Relaxed structures: Y3NiGa3Sn2

One point defect at a time was put into Y3NiGa3Sn2: Y-on-Ga antisite; Sn vacancy; Ga-on-Sn antisite. The perfect cell has 27 atoms. Its lattice was held, and the atoms relaxed.

Y3NiGa3Sn2 (P31m), relaxed in r2SCAN:
{"group": "P31m", "cell": {"a": 7.261, "c": 4.25}, "sites": [["Ga", "3c", 0, 0.7826, 0.5004], ["Ni", "1a", 0, 0, 0], ["Sn", "2b", "1/3", "2/3", 0.4996], ["Y", "3c", 0, 0.3756, 0.9999]]}

Y3NiGa3Sn2 (P31m), relaxed in PBEsol:
{"group": "P31m", "cell": {"a": 7.183, "c": 4.209}, "sites": [["Ga", "3c", 0, 0.7805, 0.5005], ["Ni", "1a", 0, 0, 0], ["Sn", "2b", "1/3", "2/3", 0.4995], ["Y", "3c", 0, 0.3783, 0.9998]]}

A neutral Y-on-Ga antisite in Y3NiGa3Sn2 (P31m), 27-atom cell, relaxed in r2SCAN:
27
Lattice="7.2609 0 4.2503 -3.6305 6.2881 4.2503 -3.6305 -6.2881 4.2503" pbc="T T T"
Ni -0.01 0 0.072
Ga -1.606 0 2.03
Ga 0.756 -1.388 2.155
Ga 0.756 1.388 2.155
Y 2.722 0 4.206
Y -1.401 -2.303 4.273
Ni 0.016 0 4.279
Y -1.401 2.303 4.273
Sn -0.011 -4.15 6.341
Sn 3.67 -2.048 6.347
Sn 3.67 2.048 6.347
Sn -0.011 4.15 6.341
Sn -3.671 -2.049 6.431
Ga 0.814 -1.36 6.356
Ga 0.814 1.36 6.356
Sn -3.671 2.049 6.431
Ga -1.599 0 6.476
Y -1.362 -2.481 8.449
Ni 0.077 0 8.416
Y -1.362 2.481 8.449
Y 2.304 -3.784 8.527
Y 2.762 0 8.484
Y 2.304 3.784 8.527
Y -4.616 0 8.56
Ga 0.815 -1.498 10.624
Y -1.573 0 10.609
Ga 0.815 1.498 10.624

A neutral Y-on-Ga antisite in Y3NiGa3Sn2 (P31m), 27-atom cell, relaxed in PBEsol:
27
Lattice="7.1829 0 4.2091 -3.5914 6.2205 4.2091 -3.5914 -6.2205 4.2091" pbc="T T T"
Ni 0.003 0 0.054
Ga -1.589 0 2.014
Ga 0.755 -1.394 2.13
Ga 0.755 1.394 2.13
Y -1.401 -2.294 4.225
Ni 0 0 4.232
Y 2.691 0 4.157
Y -1.401 2.294 4.225
Sn -0.022 -4.099 6.283
Sn 3.625 -2.026 6.276
Ga 0.81 -1.359 6.294
Ga 0.81 1.359 6.294
Sn 3.625 2.026 6.276
Sn -0.022 4.099 6.283
Sn -3.624 -2.03 6.373
Ga -1.594 0 6.411
Sn -3.624 2.03 6.373
Y 2.27 -3.728 8.44
Y -1.356 -2.45 8.378
Ni 0.09 0 8.355
Y 2.761 0 8.404
Y -1.356 2.45 8.378
Y 2.27 3.728 8.44
Y -4.543 0 8.479
Ga 0.817 -1.473 10.525
Y -1.57 0 10.514
Ga 0.817 1.473 10.525

A neutral Sn vacancy in Y3NiGa3Sn2 (P31m), 27-atom cell, relaxed in r2SCAN:
{"group": "R3", "cell": {"a": 12.576, "c": 12.751}, "sites": [["Ga", "9b", 0.0611, 0.8022, 0.8322], ["Ga", "9b", 0.072, 0.5933, 0.8351], ["Ga", "9b", 0.0754, 0.8234, 0.4988], ["Ni", "9b", 0.0009, 0.667, 0.3329], ["Sn", "3a", 0, 0, 0.1744], ["Sn", "3a", 0, 0, 0.8277], ["Sn", "9b", 0.0033, 0.3423, 0.5], ["Y", "9b", 0.2029, 0.0773, 0.6571], ["Y", "9b", 0.2046, 0.0816, 0.001], ["Y", "9b", 0.2066, 0.0819, 0.3421]]}

A neutral Sn vacancy in Y3NiGa3Sn2 (P31m), 27-atom cell, relaxed in PBEsol:
{"group": "R3", "cell": {"a": 12.441, "c": 12.627}, "sites": [["Ga", "9b", 0.0628, 0.8044, 0.499], ["Ga", "9b", 0.0728, 0.5921, 0.5018], ["Ga", "9b", 0.0753, 0.8234, 0.1654], ["Ni", "9b", 0.0017, 0.668, 0.9996], ["Sn", "3a", 0, 0, 0.4949], ["Sn", "3a", 0, 0, 0.8407], ["Sn", "9b", 0.0038, 0.3434, 0.1667], ["Y", "9b", 0.201, 0.0745, 0.3231], ["Y", "9b", 0.2037, 0.0804, 0.6678], ["Y", "9b", 0.2049, 0.0794, 0.0092]]}

A neutral Ga-on-Sn antisite in Y3NiGa3Sn2 (P31m), 27-atom cell, relaxed in r2SCAN:
{"group": "R3", "cell": {"a": 12.576, "c": 12.751}, "sites": [["Ga", "3a", 0, 0, 0.4992], ["Ga", "9b", 0.066, 0.8044, 0.834], ["Ga", "9b", 0.0695, 0.5917, 0.8338], ["Ga", "9b", 0.0729, 0.8236, 0.4989], ["Ni", "9b", 0.0011, 0.6641, 0.0002], ["Sn", "3a", 0, 0, 0.1656], ["Sn", "3a", 0, 0, 0.835], ["Sn", "9b", 0.0011, 0.3363, 0.5], ["Y", "9b", 0.2023, 0.0779, 0.6635], ["Y", "9b", 0.2032, 0.0789, 0.3357], ["Y", "9b", 0.2086, 0.4569, 0.6673]]}

A neutral Ga-on-Sn antisite in Y3NiGa3Sn2 (P31m), 27-atom cell, relaxed in PBEsol:
{"group": "R3", "cell": {"a": 12.441, "c": 12.627}, "sites": [["Ga", "3a", 0, 0, 0.1658], ["Ga", "9b", 0.0674, 0.8068, 0.5007], ["Ga", "9b", 0.0708, 0.5914, 0.5004], ["Ga", "9b", 0.0732, 0.8236, 0.1658], ["Ni", "9b", 0.0004, 0.664, 0.6668], ["Sn", "3a", 0, 0, 0.5013], ["Sn", "3a", 0, 0, 0.8326], ["Sn", "9b", 0.0012, 0.3366, 0.1666], ["Y", "9b", 0.2016, 0.0762, 0.3299], ["Y", "9b", 0.2028, 0.0777, 0.0027], ["Y", "9b", 0.2078, 0.4582, 0.3339]]}
